Relaxed structures: NbMo

Films of NbMo with (100) faces were cut to different thicknesses. Each has the bulk's composition, and bare surfaces. The in-plane lattice was held at the bulk's, and all atoms relaxed.

The (100) surface of NbMo (Cmmm), 4.8 Å film, relaxed in PBE (Quantum ESPRESSO):
6
Lattice="4.5267 0 0 0 4.603 0 0 0 16.2276" pbc="T T F"
Nb 2.263 0 6.638
Mo 0 2.302 6.739
Mo 0 0 8.114
Nb 2.263 2.302 8.114
Mo 0 2.302 9.489
Nb 2.263 0 9.589

The (100) surface of NbMo (Cmmm), 6.5 Å film, relaxed in PBE (Quantum ESPRESSO):
8
Lattice="4.5267 0 0 0 4.603 0 0 0 17.8414" pbc="T T F"
Nb 2.263 0 6.54
Mo 0 2.302 6.755
Mo 0 0 8.032
Nb 2.263 2.302 8.092
Nb 2.263 0 9.749
Mo 0 2.302 9.81
Mo 0 0 11.086
Nb 2.263 2.302 11.301

The (100) surface of NbMo (Cmmm), 8.1 Å film, relaxed in PBE (Quantum ESPRESSO):
10
Lattice="4.5267 0 0 0 4.603 0 0 0 19.4552" pbc="T T F"
Nb 2.263 0 6.558
Mo 0 2.302 6.749
Mo 0 0 8.069
Nb 2.263 2.302 8.078
Nb 2.263 0 9.728
Mo 0 2.302 9.728
Mo 0 0 11.386
Nb 2.263 2.302 11.377
Mo 0 2.302 12.706
Nb 2.263 0 12.898

The (100) surface of NbMo (Cmmm), 9.7 Å film, relaxed in PBE (Quantum ESPRESSO):
12
Lattice="4.5267 0 0 0 4.603 0 0 0 21.069" pbc="T T F"
Nb 2.263 0 6.537
Mo 0 2.302 6.741
Mo 0 0 8.062
Nb 2.263 2.302 8.102
Nb 2.263 0 9.671
Mo 0 2.302 9.743
Mo 0 0 11.326
Nb 2.263 2.302 11.398
Nb 2.263 0 12.967
Mo 0 2.302 13.007
Mo 0 0 14.328
Nb 2.263 2.302 14.532
